Gd8O8SeS3 (P-3m1)

Gd8O8SeS3 was built from Gd2O2Se (P-3m1) by replacing 75% of the Se by S in an ordered pattern.

The geometry is from PBE (VASP, 520 eV cutoff) under symmetry constraints. Values from the machine-learned potential SevenNet-l3i5 follow a separate relaxation.

Computing times, on virtual CPUs of a shared server
Method | k-points | One run
PBE (VASP) | 3×3×3 | 6.4 min on 16 CPUs
SevenNet-l3i5 | n/a | 1.2 s on 1 CPU
One run is the wall time to compute the 20-atom cell from scratch, at fixed geometry with those k-points, plus any analysis of its bands, orbitals and charges, which differs between methods.

The formation energy's elemental references include the S8 molecule. PBE: Without U the 4f levels lie too near the Fermi level. The spins were started parallel, and another order may lie lower.

The crystal is trigonal (P-3m1). Its primitive cell in extended XYZ format, in Å:
20
Lattice="6.7465 0 0 0 6.7191 3.8793 0 -6.7191 3.8793" pbc="T T T"
O 2.516 1.12 1.94
O 2.504 -2.236 3.885
O 2.504 4.483 3.873
O 2.504 1.113 5.819
O 4.243 -1.113 1.94
O 4.243 -4.483 3.885
O 4.243 2.236 3.873
O 4.23 -1.12 5.819
S 0 0 0
S 0 3.36 1.94
S 0 0 3.879
Se 0 -3.36 1.94
Gd 4.866 1.12 1.94
Gd 4.825 -2.231 3.894
Gd 4.825 4.488 3.864
Gd 4.825 1.103 5.819
Gd 1.921 -1.103 1.94
Gd 1.921 -4.488 3.894
Gd 1.921 2.231 3.864
Gd 1.881 -1.12 5.819

Property | Method and value
Band gap (eV) | PBE gives 1.86
Formation energy (eV/atom) | PBE gives −3.133, SevenNet-l3i5 gives −3.130
Spin moment per atom (μB) | PBE gives 2.80
Volume per atom (Å³) | PBE gives 17.58, SevenNet-l3i5 gives 17.61

In PBE the valence edge is mainly S p and Se p; the conduction edge is mainly Gd f.

At 0 K, SevenNet-l3i5 finds no imaginary vibration in a supercell of 40 atoms. Its PBE energy of mixing from Gd2O2Se and Gd2O2S in the P-3m1 structure is +4 meV/atom.